Relaxed structures: NbWS4

The amount of P in NbWS4 was varied, by putting it in place of one S atom (next to 3 W) in cells of 54, 24 and 6 atoms. In each cell the atoms and the lattice relaxed.

P substituting for S (next to 3 W) in NbWS4 (P-6m2), 2.78% P, relaxed in PBE+D3(BJ) (VASP):
{"group": "P3m1", "cell": {"a": 9.686, "c": 11.94}, "sites": [["Nb", "1a", 0, 0, 0.0008], ["Nb", "1b", "1/3", "2/3", 0.9988], ["Nb", "1c", "2/3", "1/3", 0.0007], ["Nb", "6e", 0.0006, 0.3352, 0.0008], ["P", "1b", "1/3", "2/3", 0.3683], ["S", "1a", 0, 0, 0.3699], ["S", "1a", 0, 0, 0.629], ["S", "1b", "1/3", "2/3", 0.6281], ["S", "1c", "2/3", "1/3", 0.3709], ["S", "1c", "2/3", "1/3", 0.629], ["S", "3d", 0.1112, 0.2224, 0.8681], ["S", "3d", 0.1112, 0.2225, 0.1335], ["S", "3d", 0.1112, 0.5556, 0.8664], ["S", "3d", 0.1132, 0.5566, 0.1345], ["S", "3d", 0.4439, 0.2219, 0.1335], ["S", "3d", 0.444, 0.222, 0.868], ["S", "6e", 0.0003, 0.3326, 0.6287], ["S", "6e", 0.3329, 0.0003, 0.3703], ["W", "3d", 0.1107, 0.2213, 0.4993], ["W", "3d", 0.1109, 0.5554, 0.4986], ["W", "3d", 0.4439, 0.222, 0.4999]]}

P substituting for S (next to 3 W) in NbWS4 (P-6m2), 6.25% P, relaxed in PBE+D3(BJ) (VASP):
{"group": "P3m1", "cell": {"a": 6.468, "c": 11.867}, "sites": [["Nb", "1b", "1/3", "2/3", 0.9993], ["Nb", "3d", 0.335, 0.1675, 0.0018], ["P", "1b", "1/3", "2/3", 0.3674], ["S", "1a", 0, 0, 0.1349], ["S", "1a", 0, 0, 0.869], ["S", "1b", "1/3", "2/3", 0.6285], ["S", "3d", 0.0032, 0.5016, 0.1354], ["S", "3d", 0.3308, 0.1654, 0.6286], ["S", "3d", 0.3337, 0.1669, 0.3693], ["S", "3d", 0.5004, 0.0008, 0.8674], ["W", "1a", 0, 0, 0.4984], ["W", "3d", 0.0001, 0.5001, 0.4983]]}

P substituting for S (next to 3 W) in NbWS4 (P-6m2), 25% P, relaxed in PBE+D3(BJ) (VASP):
6
Lattice="3.3009 0 0 -1.6505 2.8587 0 0 0 11.4872" pbc="T T T"
Nb 0.84 0.455 0.322
S 0.84 2.36 1.838
P 0.84 2.36 3.942
W -0.811 1.408 5.38
S 0.84 2.36 6.907
S 0.84 2.36 10.239

P substituting for S (next to 3 W) in NbWS4 (P-6m2), 25% P, relaxed in rVV10 (Quantum ESPRESSO):
6
Lattice="3.3828 0 0 -1.6914 2.9296 0 0 0 11.6047" pbc="T T T"
Nb 0.86 0.466 0.309
S 0.86 2.419 1.845
P 0.86 2.419 4.011
W -0.831 1.442 5.441
S 0.86 2.419 6.971
S 0.86 2.419 10.343

P substituting for S (next to 3 W) in NbWS4 (P-6m2), 25% P, relaxed in r2SCAN+rVV10 (VASP):
6
Lattice="3.3311 0 0 -1.6655 2.8848 0 0 0 11.6319" pbc="T T T"
Nb 0.847 0.459 0.36
S 0.847 2.382 1.881
P 0.847 2.382 3.987
W -0.818 1.42 5.407
S 0.847 2.382 6.919
S 0.847 2.382 10.434
